Relaxed structures: HfNb2TiO8

Films of HfNb2TiO8 were cut with (010) or (100) faces. Each has the bulk's composition, and bare surfaces. Indices refer to the conventional cell of the ordered crystal (Imm2). On the tetragonal axes of the simpler crystal in which Ti and Hf aren't told apart, (010) is of the type {100} and (100) is of the type {100}. The in-plane lattice was held at the bulk's, and all atoms relaxed.

HfNb2TiO8 (Imm2), relaxed in PBEsol:
{"group": "Imm2", "cell": {"a": 6.735, "b": 6.737, "c": 6.123}, "sites": [["Hf", "2b", 0, 0.5, 0.4979], ["Nb", "2a", 0, 0, 0.7487], ["Nb", "2b", 0, 0.5, 0.0028], ["O", "4c", 0.1926, 0, 0.0022], ["O", "4c", 0.196, 0, 0.4976], ["O", "4d", 0, 0.2979, 0.2427], ["O", "4d", 0, 0.2993, 0.7586], ["Ti", "2a", 0, 0, 0.2486]]}

HfNb2TiO8 (Imm2), relaxed in r2SCAN+rVV10:
{"group": "Imm2", "cell": {"a": 6.723, "b": 6.724, "c": 6.167}, "sites": [["Hf", "2b", 0, 0.5, 0.0021], ["Nb", "2a", 0, 0, 0.2512], ["Nb", "2b", 0, 0.5, 0.4974], ["O", "4c", 0.1996, 0.5, 0.7421], ["O", "4c", 0.2011, 0.5, 0.2567], ["O", "4d", 0, 0.1924, 0.9978], ["O", "4d", 0, 0.1951, 0.5024], ["Ti", "2a", 0, 0, 0.7514]]}
